Mg3Rh4Ga (P4/mmm)

Mg3Rh4Ga was modelled from Mg3Rh4Al (P4/mmm) by replacing Al by Ga.

Method
r2SCAN: meta-GGA DFT (our DFT code), gave the structure
HSE06: hybrid DFT (our DFT code), relaxed for itself
PBEsol: plane-wave DFT (our DFT code), relaxed for itself
PET-OMAD-S: machine-learned potential, relaxed for itself

Computing times, on virtual CPUs of a shared AMD EPYC server
Method | k-points | One run
r2SCAN (our DFT code) | 12×12×3 | 48 s on 1 CPU
r2SCAN (VASP) | 12×12×3 | not given
PBEsol (our DFT code) | 12×12×3 | 29 s on 1 CPU
MVS (VASP) | 12×12×3 | not given
r2SCAN+D3(BJ)-ATM+SOC (our DFT code) | 12×12×3 | 66 s on 2 CPUs
HSE06 (our DFT code) | 10×10×3 | 59 s on 6 CPUs
PET-OMAD-S | n/a | under 1 s on 1 CPU
One run is the wall time to compute the 8-atom cell from scratch, at fixed geometry with those k-points, plus any analysis of its bands, orbitals and charges, which differs between methods.

HSE06 tends to make a metal's bands too wide and its moments too large, so a GGA is often nearer to measurement. The density of states is a broadened average over interpolated bands, and can be 20% or more from the value at the Fermi level itself.

Properties
Property | Method and value
Formation energy (eV/atom) | r2SCAN gives −0.587, HSE06 gives −0.744, PBEsol gives −0.517, PET-OMAD-S gives −0.525
Volume per atom (Å³) | r2SCAN gives 14.39, HSE06 gives 14.32, PBEsol gives 14.28, PET-OMAD-S gives 14.27
Bulk modulus (GPa) | PBEsol gives 144, PET-OMAD-S gives 135
Density of states at E_F (states/eV per atom) | r2SCAN gives 0.39, HSE06 gives 0.31, PBEsol gives 0.46
Shear modulus (GPa) | PBEsol gives 75, PET-OMAD-S gives 71
Debye temperature from elasticity (K) | PBEsol gives 418, PET-OMAD-S gives 406
Highest phonon at Γ (cm⁻¹) | PBEsol gives 322, PET-OMAD-S gives 326

It has no band gap in r2SCAN, and the states at the Fermi level are mainly Rh d. It has none in HSE06 either.

Stability
At 0 K, PBEsol finds no imaginary vibration at the zone centre.

Structure
The crystal is tetragonal (P4/mmm). Its primitive cell in extended XYZ format, in Å:
8
Lattice="3.0568 0 0 0 3.0568 0 0 0 12.32" pbc="T T T"
Mg 0 0 0
Mg 0 0 3.112
Mg 0 0 9.208
Ga 0 0 6.16
Rh 1.528 1.528 1.562
Rh 1.528 1.528 10.758
Rh 1.528 1.528 4.74
Rh 1.528 1.528 7.58